Relaxed structures: Lu4V4SeO15

A second Se atom was put on O sites at different distances from the first, in Se-doped LuVO4. All runs used one cell of 24 atoms, in which the atoms and the lattice relaxed.

Lu4V4SeO15 (P1), relaxed in r2SCAN:
24
Lattice="0.0555 -5.5585 3.4716 0.0086 -5.6604 -3.6306 7.267 -0.0424 -0.0655" pbc="T T T"
O 4.872 -6.057 -3.023
V 2.759 -4.272 -2.74
O 0.593 -6.138 -2.448
O 2.428 -7.898 -1.417
O 3.161 -5.061 -1.275
Se 5.895 -2.409 -1.305
V 0.973 -7.069 -0.996
Lu 4.598 -7.068 -0.956
O 6.806 -8.027 -0.763
O 6.06 -5.268 -0.574
O 2.997 -2.267 -0.481
O 4.18 -8.939 0.278
O 1.333 -6.177 0.426
O 0.67 -3.349 0.432
Lu 6.534 -10.029 0.535
V 6.397 -4.189 0.722
Lu 2.744 -4.185 0.79
O 1.394 -8.943 1.046
O 3.998 -6.085 1.004
O 4.904 -3.446 1.282
O 6.894 -5.095 2.148
Lu 1.087 -6.909 2.582
V 4.202 -6.633 2.631
O 2.548 -5.178 2.881

Lu4V4SeO15 (P1), relaxed in PBEsol:
24
Lattice="0.0528 -5.5209 3.4569 0.0036 -5.6246 -3.6194 7.2388 -0.0373 -0.0628" pbc="T T T"
O 4.852 -6.012 -3.005
V 2.747 -4.241 -2.729
O 0.59 -6.095 -2.445
O 2.42 -7.857 -1.41
O 3.145 -5.036 -1.267
Se 5.862 -2.394 -1.293
V 0.965 -7.025 -0.992
Lu 4.578 -7.022 -0.958
O 6.765 -7.975 -0.752
O 6.032 -5.228 -0.585
O 2.984 -2.262 -0.477
O 4.177 -8.88 0.28
O 1.326 -6.128 0.426
O 0.668 -3.313 0.424
Lu 6.5 -9.955 0.529
V 6.365 -4.152 0.715
Lu 2.728 -4.158 0.787
O 1.381 -8.868 1.044
O 3.979 -6.046 0.985
O 4.873 -3.414 1.281
O 6.868 -5.065 2.139
Lu 1.077 -6.871 2.568
V 4.17 -6.573 2.624
O 2.542 -5.146 2.864

Lu4V4SeO15 (P1), relaxed in HSE06:
24
Lattice="0.0503 -5.5997 3.4594 0.0125 -5.7143 -3.6371 7.268 -0.0418 -0.0748" pbc="T T T"
O 4.874 -6.128 -3.054
V 2.765 -4.324 -2.75
O 0.579 -6.199 -2.442
O 2.413 -7.944 -1.442
O 3.173 -5.095 -1.289
Se 5.896 -2.43 -1.338
V 0.974 -7.128 -1.006
Lu 4.601 -7.122 -0.952
O 6.829 -8.085 -0.786
O 6.054 -5.299 -0.572
O 3.006 -2.267 -0.491
O 4.147 -9.015 0.249
O 1.332 -6.252 0.406
O 0.657 -3.392 0.418
Lu 6.539 -10.116 0.507
V 6.398 -4.225 0.703
Lu 2.746 -4.214 0.78
O 1.406 -9.056 1.017
O 3.997 -6.124 1.017
O 4.928 -3.479 1.257
O 6.891 -5.123 2.12
Lu 1.073 -6.944 2.583
V 4.204 -6.696 2.616
O 2.539 -5.215 2.88

Lu2V2SeO7 (P1), close pair, spin-polarized, relaxed in r2SCAN:
24
Lattice="0.3159 -5.5361 3.567 0.266 -5.6107 -3.6915 7.9011 -0.3786 -0.0604" pbc="T T T"
O 5.602 -6.303 -3.032
Lu 7.353 -4.955 -2.937
V 2.604 -4.551 -2.697
O 1.187 -6.073 -2.496
Se 5.964 -2.802 -1.48
O 2.998 -7.909 -1.379
O 3.436 -5.075 -1.177
V 1.553 -7.062 -0.962
Lu 4.985 -6.51 -0.972
Lu 1.128 -1.497 -0.933
O 8.253 -8.507 -0.748
O 6.996 -5.656 -0.684
O 3.156 -2.271 -0.402
Se 5.155 -8.987 0.154
O 0.923 -3.418 0.376
O 1.755 -6.205 0.559
V 7.457 -4.764 0.8
Lu 2.963 -4.227 0.818
O 4.638 -5.839 1.113
O 6.267 -3.727 1.104
O 1.73 -8.961 1.265
O 7.857 -5.639 2.325
V 4.603 -6.562 2.714
O 2.915 -5.27 2.884

Lu2V2SeO7 (P1), close pair, spin-polarized, relaxed in PBEsol:
24
Lattice="0.3133 -5.5028 3.5686 0.2469 -5.5627 -3.6697 7.8254 -0.3646 -0.0413" pbc="T T T"
O 5.541 -6.245 -3.004
Lu 7.268 -4.882 -2.903
V 2.57 -4.523 -2.673
O 1.165 -6.025 -2.486
O 2.976 -7.852 -1.363
Se 5.873 -2.804 -1.412
O 3.402 -5.031 -1.159
V 1.528 -7.004 -0.945
Lu 4.94 -6.469 -0.946
Lu 1.097 -1.484 -0.932
O 8.153 -8.442 -0.698
O 6.935 -5.602 -0.666
O 3.12 -2.248 -0.389
Se 5.076 -8.932 0.188
O 0.918 -3.387 0.389
O 1.74 -6.152 0.576
V 7.375 -4.714 0.825
Lu 2.951 -4.193 0.835
O 4.611 -5.796 1.124
O 6.182 -3.657 1.106
O 1.703 -8.886 1.291
O 7.757 -5.599 2.344
V 4.546 -6.498 2.742
O 2.887 -5.234 2.879

Lu2V2SeO7 (P1), close pair, spin-polarized, relaxed in HSE06:
24
Lattice="0.3245 -5.5422 3.5349 0.2862 -5.6478 -3.7076 7.9934 -0.3958 -0.0751" pbc="T T T"
O 5.664 -6.331 -3.071
Lu 7.444 -5.008 -2.979
V 2.629 -4.593 -2.714
O 1.225 -6.104 -2.507
Se 6.007 -2.828 -1.498
O 3.02 -7.939 -1.4
O 3.472 -5.102 -1.208
V 1.597 -7.096 -0.988
Lu 5.054 -6.511 -0.993
Lu 1.158 -1.511 -0.933
O 8.392 -8.534 -0.797
O 7.081 -5.683 -0.72
O 3.199 -2.28 -0.416
Se 5.217 -9.013 0.107
O 0.943 -3.45 0.345
O 1.79 -6.237 0.524
V 7.583 -4.815 0.755
Lu 2.982 -4.254 0.786
O 4.683 -5.847 1.096
O 6.424 -3.789 1.082
O 1.775 -9.019 1.203
O 7.982 -5.678 2.277
V 4.645 -6.578 2.677
O 2.957 -5.287 2.863

Lu2V2SeO7 (P1), middle pair, relaxed in r2SCAN:
24
Lattice="0.1036 -5.4603 3.6558 -0.0332 -5.4835 -3.6941 7.9655 -0.0534 0.0193" pbc="T T T"
O 5.044 -5.862 -3.208
Se 0.275 -5.723 -2.296
O 2.754 -7.707 -1.458
Se 6.458 -2.458 -1.299
O 3.453 -4.931 -1.239
Lu 4.782 -6.676 -0.93
V 1.315 -7.029 -0.741
O 0.137 -8.113 -0.375
O 3.285 -2.27 -0.363
O 6.355 -5.235 -0.129
Lu 6.479 -9.555 0.095
O 4.486 -8.632 0.341
O 0.748 -3.39 0.327
O 1.611 -6.035 0.644
V 3.145 -9.621 0.857
Lu 2.758 -4.144 0.886
V 7.133 -4.135 0.882
O 2.004 -8.531 1.281
O 4.277 -5.935 1.26
O 5.963 -3.144 1.807
O 7.637 -5.111 2.205
Lu 1.29 -6.869 2.697
V 4.635 -6.72 2.743
O 2.651 -5.009 3.077

Lu2V2SeO7 (P1), middle pair, relaxed in PBEsol:
24
Lattice="0.0959 -5.4219 3.6369 -0.0459 -5.4472 -3.678 7.9342 -0.0384 0.0251" pbc="T T T"
O 5.01 -5.817 -3.17
Se 0.273 -5.661 -2.28
O 2.739 -7.664 -1.459
Se 6.424 -2.424 -1.282
O 3.425 -4.895 -1.222
Lu 4.758 -6.627 -0.92
V 1.301 -6.984 -0.738
O 0.106 -8.056 -0.374
O 3.258 -2.261 -0.366
O 6.321 -5.179 -0.141
Lu 6.434 -9.485 0.101
O 4.457 -8.558 0.346
O 0.739 -3.357 0.319
O 1.592 -5.986 0.643
V 3.12 -9.559 0.854
Lu 2.745 -4.113 0.879
V 7.098 -4.086 0.882
O 4.257 -5.876 1.235
O 1.97 -8.469 1.265
O 5.933 -3.097 1.809
O 7.601 -5.077 2.202
Lu 1.268 -6.821 2.685
V 4.589 -6.65 2.734
O 2.649 -4.994 3.056

Lu2V2SeO7 (P1), middle pair, relaxed in HSE06:
24
Lattice="0.1234 -5.4971 3.6432 -0.0122 -5.5272 -3.6922 7.9963 -0.0832 0.0175" pbc="T T T"
O 5.097 -5.939 -3.238
Se 0.268 -5.794 -2.3
O 2.761 -7.757 -1.458
O 3.492 -4.987 -1.262
Se 6.502 -2.489 -1.317
Lu 4.81 -6.732 -0.92
Lu 1.211 -1.434 -0.947
V 1.336 -7.075 -0.753
O 0.199 -8.164 -0.37
O 3.337 -2.296 -0.353
O 6.384 -5.266 -0.127
Lu 6.539 -9.644 0.075
O 4.526 -8.726 0.313
O 0.754 -3.419 0.318
O 1.645 -6.102 0.63
V 3.19 -9.697 0.846
Lu 2.752 -4.182 0.884
V 7.171 -4.186 0.87
O 2.073 -8.623 1.295
O 4.31 -6.014 1.282
O 6.027 -3.196 1.791
O 7.679 -5.147 2.175
V 4.698 -6.802 2.731
O 2.659 -5.033 3.083

Lu2V2SeO7 (P1), far pair, relaxed in r2SCAN:
24
Lattice="0.3283 -5.7595 3.9057 0.3352 -5.6166 -3.7165 7.6193 -0.4371 -0.1247" pbc="T T T"
O 5.53 -6.273 -3.194
V 3.148 -3.964 -2.503
O 0.639 -6.462 -2.272
O 2.936 -7.883 -1.891
O 1.567 -3.533 -1.9
Se 6.507 -2.78 -1.618
O 3.872 -5.083 -1.4
Lu 4.997 -7.262 -1.248
V 1.505 -7.245 -0.969
O 3.541 -2.527 -0.639
O 0.517 -8.411 -0.309
O 6.337 -5.815 -0.28
Lu 1.369 -2.044 -0.265
O 2.045 -6.225 0.232
O 4.39 -8.665 0.481
Lu 7.785 -10.717 0.737
Lu 3.356 -4.48 0.747
O 0.654 -3.742 0.797
V 6.682 -4.73 0.989
O 5.325 -3.575 1.386
O 4.472 -6.204 1.6
O 6.852 -5.641 2.414
V 5.134 -7.103 2.867
Se 2.286 -5.198 3.228

Lu2V2SeO7 (P1), far pair, relaxed in PBEsol (doubtful: this method may have relaxed the cell to another structure than the given one):
24
Lattice="0.0042 -5.5123 3.8901 0.0128 -5.4924 -3.8746 7.2853 -0.0113 -0.1282" pbc="T T T"
O 4.994 -5.861 -3.405
O 0.307 -6.089 -2.518
V 2.892 -3.557 -2.419
O 2.519 -7.576 -1.849
O 3.445 -4.834 -1.403
Se 5.728 -2.77 -1.423
Lu 4.633 -6.899 -1.287
V 1.038 -6.916 -1.164
O 7.001 -7.952 -0.781
O 2.908 -2.347 -0.723
Lu 0.773 -1.681 -0.622
O 5.954 -5.432 -0.24
O 1.535 -5.938 0.089
Lu 6.833 -9.749 0.404
O 3.881 -8.249 0.379
O 0.612 -3.46 0.675
Lu 2.806 -4.091 0.783
V 6.353 -4.297 0.926
O 4.945 -3.304 1.421
O 4.073 -5.807 1.509
O 1.184 -8.668 1.62
O 6.777 -5.258 2.318
V 4.223 -6.577 2.974
Se 2.216 -4.881 3.386
